Crystal record: BaRhAg2In4 (R-3m)

The starting structure is a calculated one from the Alexandria database (agm004800014).

Method
r2SCAN: meta-GGA DFT (our DFT code), gave the structure
PBEsol: plane-wave DFT (our DFT code), relaxed for itself
PET-OMat-S: machine-learned potential, relaxed for itself

Computing times, on virtual CPUs of a shared AMD EPYC server
Method | k-points | One run
r2SCAN (our DFT code) | 9×9×9 | 2.6 min on 1 CPU
r2SCAN (VASP) | 9×9×9 | not given
PBEsol (our DFT code) | 9×9×9 | 78 s on 1 CPU
r2SCAN+SOC (our DFT code) | 9×9×9 | 76 s on 4 CPUs
HSE06 (our DFT code) | 9×9×9 | 76 s on 16 CPUs
PET-OMat-S | n/a | under 1 s on 1 CPU
One run is the wall time to compute the 8-atom cell from scratch, at fixed geometry with those k-points, plus any analysis of its bands, orbitals and charges, which differs between methods.

The density of states is a broadened average over interpolated bands, and can be 20% or more from the value at the Fermi level itself.

Structure
The crystal is trigonal, R-3m (No. 166, hexagonal axes), with a = 4.640 Å, c = 31.366 Å. Its sites are Rh 3b (0, 0, 1/2); Ag 6c (0, 0, 0.2321); In 6c (0, 0, 0.1374), 6c (0, 0, 0.4086); Ba 3a (0, 0, 0).

Stability
At 0 K, PBEsol finds no imaginary vibration at the zone centre.

Properties
Formation energy (eV/atom): r2SCAN gives −0.328, PBEsol gives −0.272, PET-OMat-S gives −0.257
Volume per atom (Å³): r2SCAN gives 24.37, PBEsol gives 23.55, PET-OMat-S gives 25.06
Bulk modulus (GPa): PBEsol gives 60, PET-OMat-S gives 51
Density of states at E_F (states/eV per atom): r2SCAN gives 0.37, PBEsol gives 0.41
Shear modulus (GPa): PBEsol gives 24, PET-OMat-S gives 18
Debye temperature from elasticity (K): PBEsol gives 201, PET-OMat-S gives 176
Highest phonon at Γ (cm⁻¹): PBEsol gives 149, PET-OMat-S gives 139

It has no band gap in r2SCAN. It has none in HSE06 either.